Cubic EuPdCdCu from first principles

This crystal was built from EuPdCdZn (F-43m; itself made from EuAg2Cd by substitution) by replacing Zn by Cu.

We optimised the atoms and lattice with plane-wave PBEsol in VASP, keeping the symmetry. For comparison we relaxed it with the machine-learned potential MACE-MPA-0.

Computing times, on virtual CPUs of a shared server
Method | k-points | One run
PBEsol (VASP) | 10×10×10 | 3.2 min on 2 CPUs
MACE-MPA-0 | n/a | under 1 s on 1 CPU
One run is the wall time to compute the 4-atom cell from scratch, at fixed geometry with those k-points, plus any analysis of its bands, orbitals and charges, which differs between methods.

A machine-learned potential finds that this structure, once disturbed, distorts and gains at least 68 meV per atom. The density of states is a broadened average over interpolated bands, and can be 20% or more from the value at the Fermi level itself. The orbitals' densities at the program's own Fermi level add up to more than the PBEsol density of states. Two such values in three are over 10% too low, and some by half. PBEsol: Without U the 4f levels lie too near the Fermi level. The Fermi velocity is from interpolated bands, which at times puts it 10 to 20% too low. The spins were started parallel, and another order may lie lower. A review of the runs doubts the density of states and mean Fermi velocity, as the average over energy may be centred away from the program's own Fermi level.

The crystal is cubic, F-43m (No. 216), with a = 6.740 Å. Its sites are Cu 4d (1/4, 1/4, 3/4); Pd 4c (1/4, 1/4, 1/4); Cd 4b (0, 0, 1/2); Eu 4a (0, 0, 0).

At 0 K, MACE-MPA-0 finds almost no stiffness against one strain.

Formation energy (eV/atom): PBEsol gives −0.282, MACE-MPA-0 gives −0.284
Spin moment per atom (μB): PBEsol gives 1.71
Volume per atom (Å³): PBEsol gives 19.14, MACE-MPA-0 gives 20.88
Density of states at E_F (states/eV per atom): PBEsol gives 1.26
Mean Fermi velocity (10⁵ m/s): PBEsol gives 2.4

It has no band gap in PBEsol, and the states at the Fermi level are mainly Eu f.